Crystal record: AgCuIn2Se4 (Aem2)

This crystal was built from AgCuIn2Se4 (I-4; itself made from CuInSe2 by substitution) by rearranging the Ag and In atoms into a pattern of space group Aem2.

We optimised the atoms and lattice with plane-wave PBE in VASP, keeping the symmetry. For comparison we relaxed it with the machine-learned potential PET-OMat-S.

Computing times, on virtual CPUs of a shared server
Method | k-points | One run
PBE (VASP) | 4×4×3 | 4.4 min on 4 CPUs
r2SCAN (VASP) | 4×4×3 | 6.1 min on 12 CPUs
HSE06 (VASP) | 2×2×2 | 8.2 min on 16 CPUs
PET-OMat-S | n/a | under 1 s on 1 CPU
One run is the wall time to compute the 16-atom cell from scratch, at fixed geometry with those k-points, plus any analysis of its bands, orbitals and charges, which differs between methods.

The crystal is orthorhombic (Aem2). Its primitive cell in extended XYZ format, in Å:
16
Lattice="-3.0039 3.0039 6.0615 3.0039 -3.0039 6.0615 5.9993 5.9993 0" pbc="T T T"
Cu 3.008 0.004 9.083
Cu 2.991 5.995 9.083
Se 1.383 1.571 1.599
Se 4.428 4.616 7.661
Se 1.571 1.383 7.661
Se 4.616 4.428 1.599
Se -1.373 1.631 4.437
Se 4.561 1.557 4.486
Se 1.439 4.443 4.486
Se 7.372 4.368 4.437
Ag 0 0 12.028
Ag 0 0 5.966
In 3 3 6.17
In 3 3 0.109
In -0.106 2.897 9.089
In 6.106 3.102 9.089

In has 4 Se at 2.58 to 2.77 Å; Cu has 4 Se at 2.41 to 2.50 Å; Ag has 4 Se at 2.62 to 2.69 Å.

Method | Formation energy (eV/atom) | Volume per atom (Å³) | Bulk modulus (GPa)
PBE | −0.401 | 27.31 | n/a
PET-OMat-S | −0.400 | 27.27 | 47

It has no band gap in PBE.

A sample of this composition has been made, with a cell that fits I-42d (Venkata Rao et al., 2002).

At 0 K, PET-OMat-S finds no imaginary vibration at the zone centre. In PBE another ordering, of space group C2, lies 27 meV/atom lower.